Relaxed structures: MgLa2HfO6

In MgLa2HfO6, every La atom was replaced by Sc, Y or Lu. Each began in the structure of MgLa2HfO6, and the atoms and the lattice relaxed within its symmetry.

MgLa2HfO6 (R-3), relaxed in r2SCAN-L (VASP):
{"group": "R-3", "cell": {"a": 5.722, "c": 13.744}, "sites": [["Hf", "3b", 0, 0, 0.5], ["La", "6c", 0, 0, 0.2475], ["Mg", "3a", 0, 0, 0], ["O", "18f", 0.0003, 0.4152, 0.2498]]}

MgLa2HfO6 (R-3), relaxed in HSEsol (our DFT code):
{"group": "R-3", "cell": {"a": 5.688, "c": 13.625}, "sites": [["Hf", "3b", 0, 0, 0.5], ["La", "6c", 0, 0, 0.2476], ["Mg", "3a", 0, 0, 0], ["O", "18f", 0.0003, 0.4133, 0.2498]]}

MgSc2HfO6 (R-3), relaxed in HSE06 (our DFT code):
{"group": "R-3", "cell": {"a": 5.394, "c": 14.453}, "sites": [["Hf", "3b", 0, 0, 0.5], ["Mg", "3a", 0, 0, 0], ["O", "18f", 0.0203, 0.7087, 0.0947], ["Sc", "6c", 0, 0, 0.1988]]}

MgSc2HfO6 (R-3), relaxed in r2SCAN-L (VASP):
{"group": "R-3", "cell": {"a": 5.392, "c": 14.304}, "sites": [["Hf", "3b", 0, 0, 0.5], ["Mg", "3a", 0, 0, 0], ["O", "18f", 0.0209, 0.3769, 0.7602], ["Sc", "6c", 0, 0, 0.201]]}

MgSc2HfO6 (R-3), relaxed in HSEsol (our DFT code):
{"group": "R-3", "cell": {"a": 5.36, "c": 14.303}, "sites": [["Hf", "3b", 0, 0, 0.5], ["Mg", "3a", 0, 0, 0], ["O", "18f", 0.0206, 0.311, 0.0946], ["Sc", "6c", 0, 0, 0.1992]]}

MgY2HfO6 (R-3), relaxed in HSE06 (our DFT code):
{"group": "R-3", "cell": {"a": 5.6, "c": 13.949}, "sites": [["Hf", "3b", 0, 0, 0.5], ["Mg", "3a", 0, 0, 0], ["O", "18f", 0.0149, 0.3975, 0.7579], ["Y", "6c", 0, 0, 0.2185]]}

MgY2HfO6 (R-3), relaxed in r2SCAN-L (VASP):
{"group": "R-3", "cell": {"a": 5.596, "c": 13.741}, "sites": [["Hf", "3b", 0, 0, 0.5], ["Mg", "3a", 0, 0, 0], ["O", "18f", 0.0135, 0.399, 0.7563], ["Y", "6c", 0, 0, 0.2232]]}

MgY2HfO6 (R-3), relaxed in HSEsol (our DFT code):
{"group": "R-3", "cell": {"a": 5.564, "c": 13.761}, "sites": [["Hf", "3b", 0, 0, 0.5], ["Mg", "3a", 0, 0, 0], ["O", "18f", 0.0152, 0.6168, 0.7575], ["Y", "6c", 0, 0, 0.2198]]}

MgLu2HfO6 (R-3), relaxed in HSE06 (our DFT code):
{"group": "R-3", "cell": {"a": 5.554, "c": 14.163}, "sites": [["Hf", "3b", 0, 0, 0.5], ["Lu", "6c", 0, 0, 0.2111], ["Mg", "3a", 0, 0, 0], ["O", "18f", 0.0175, 0.3926, 0.7592]]}

MgLu2HfO6 (R-3), relaxed in r2SCAN-L (VASP):
{"group": "R-3", "cell": {"a": 5.548, "c": 13.971}, "sites": [["Hf", "3b", 0, 0, 0.5], ["Lu", "6c", 0, 0, 0.2144], ["Mg", "3a", 0, 0, 0], ["O", "18f", 0.0169, 0.6226, 0.758]]}

MgLu2HfO6 (R-3), relaxed in HSEsol (our DFT code):
{"group": "R-3", "cell": {"a": 5.515, "c": 13.99}, "sites": [["Hf", "3b", 0, 0, 0.5], ["Lu", "6c", 0, 0, 0.2119], ["Mg", "3a", 0, 0, 0], ["O", "18f", 0.018, 0.3933, 0.759]]}

MgY2HfO6 (R-3), held on the lattice of MgLa2HfO6, relaxed in HSE06 (our DFT code):
{"group": "R-3", "cell": {"a": 5.728, "c": 13.775}, "sites": [["Hf", "3b", 0, 0, 0.5], ["Mg", "3a", 0, 0, 0], ["O", "18f", 0.0137, 0.6192, 0.7585], ["Y", "6c", 0, 0, 0.2177]]}

MgY2HfO6 (R-3), held on the lattice of MgLa2HfO6, relaxed in r2SCAN (our DFT code):
{"group": "R-3", "cell": {"a": 5.732, "c": 13.78}, "sites": [["Hf", "3b", 0, 0, 0.5], ["Mg", "3a", 0, 0, 0], ["O", "18f", 0.0132, 0.6177, 0.758], ["Y", "6c", 0, 0, 0.2197]]}

MgY2HfO6 (R-3), held on the lattice of MgLa2HfO6, relaxed in r2SCAN-L (VASP):
{"group": "R-3", "cell": {"a": 5.724, "c": 13.738}, "sites": [["Hf", "3b", 0, 0, 0.5], ["Mg", "3a", 0, 0, 0], ["O", "18f", 0.0128, 0.6167, 0.7576], ["Y", "6c", 0, 0, 0.2204]]}

MgY2HfO6 (R-3), held on the lattice of MgLa2HfO6, relaxed in HSEsol (our DFT code):
{"group": "R-3", "cell": {"a": 5.688, "c": 13.626}, "sites": [["Hf", "3b", 0, 0, 0.5], ["Mg", "3a", 0, 0, 0], ["O", "18f", 0.0141, 0.6187, 0.7583], ["Y", "6c", 0, 0, 0.2187]]}
